Ti4CN3 (Pmm2)

Ti4CN3 was derived from W4CN3 (Pmm2; itself made from WN by substitution) by replacing W by Ti.

PBE: plane-wave DFT (VASP), gave the structure
SevenNet-l3i5: machine-learned potential, relaxed for itself
r2SCAN+rVV10: meta-GGA DFT (VASP), at the PBE geometry

Computing times, on virtual CPUs of a shared server
Method | k-points | One run
PBE (VASP) | 12×6×7 | 4.2 min on 2 CPUs
r2SCAN+rVV10 (VASP) | 12×6×7 | 3.5 min on 8 CPUs
SevenNet-l3i5 | n/a | under 1 s on 1 CPU
One run is the wall time to compute the 8-atom cell from scratch, at fixed geometry with those k-points, plus any analysis of its bands, orbitals and charges, which differs between methods.

The density of states is a broadened average over interpolated bands, and can be 20% or more from the value at the Fermi level itself. The formation energy's elemental references include diamond-cubic C. The spins were started parallel, and another order may lie lower.

The crystal is orthorhombic (Pmm2). Its primitive cell in extended XYZ format, in Å:
8
Lattice="2.9358 0 0 0 5.4065 0 0 0 5.0845" pbc="T T T"
C 1.468 0 4.248
N 0 0 1.686
N 0 2.703 1.715
N 1.468 2.703 4.212
Ti 0 4.06 5.081
Ti 0 1.346 5.081
Ti 1.468 4.056 2.547
Ti 1.468 1.351 2.547

Property | Method and value
Formation energy (eV/atom) | PBE gives −1.093, SevenNet-l3i5 gives −1.150
Spin moment per atom (μB) | PBE gives 0.12, r2SCAN+rVV10 gives 0.23
Volume per atom (Å³) | PBE gives 10.09, SevenNet-l3i5 gives 10.23
Bulk modulus (GPa) | SevenNet-l3i5 gives 254
Density of states at E_F (states/eV per atom) | PBE gives 0.80, r2SCAN+rVV10 gives 0.60

It has no band gap in PBE, and the states at the Fermi level are mainly Ti d.

At 0 K, SevenNet-l3i5 finds no imaginary vibration in a supercell of 32 atoms.